Ta3Zn (Pmm2)

This crystal was built from Ti3Zn (Pmm2; itself made from Ti by substitution) by replacing Ti by Hf, then replacing Hf by Ta.

Method
We optimised the atoms and lattice with plane-wave PBEsol in VASP, keeping the symmetry. We then ran r2SCAN (VASP) on the result.

Computing times, on virtual CPUs of a shared server
Method | k-points | One run
PBEsol (VASP) | 12×7×7 | 81 s on 1 CPU
r2SCAN (VASP) | 12×7×7 | 6 min on 2 CPUs
One run is the wall time to compute the 4-atom cell from scratch, at fixed geometry with those k-points, plus any analysis of its bands, orbitals and charges, which differs between methods.

A machine-learned potential finds that this structure, once disturbed, distorts and gains at least 61 meV per atom. The density of states is a broadened average over interpolated bands, and can be 20% or more from the value at the Fermi level itself. The Fermi velocity is from interpolated bands, which at times puts it 10 to 20% too low.

Structure
Orthorhombic, Pmm2 (No. 25), with a = 2.797 Å, b = 4.764 Å, c = 5.107 Å
Ta 1d (1/2, 1/2, 0.660), 1b (0, 1/2, 0.153), 1c (1/2, 0, 0.345)
Zn 1a (0, 0, 0.842)

Properties
Property | Method and value
Formation energy (eV/atom) | PBEsol gives 0.188
Volume per atom (Å³) | PBEsol gives 17.02
Density of states at E_F (states/eV per atom) | PBEsol gives 0.90, r2SCAN gives 0.82
Highest phonon at Γ (cm⁻¹) | PBEsol gives 192
Mean Fermi velocity (10⁵ m/s) | PBEsol gives 3.0, r2SCAN gives 3.2

It has no band gap in PBEsol, and the states at the Fermi level are mainly Ta d. PBEsol in the program GPAW has no result, as it relaxes the crystal to another structure. The machine-learned potential SevenNet-l3i5 has no result, as it relaxes the crystal to another structure.

Stability
At 0 K, PBEsol finds it unstable, with imaginary vibration at the zone centre (down to 84i cm⁻¹). In PBEsol it is unstable against its elements.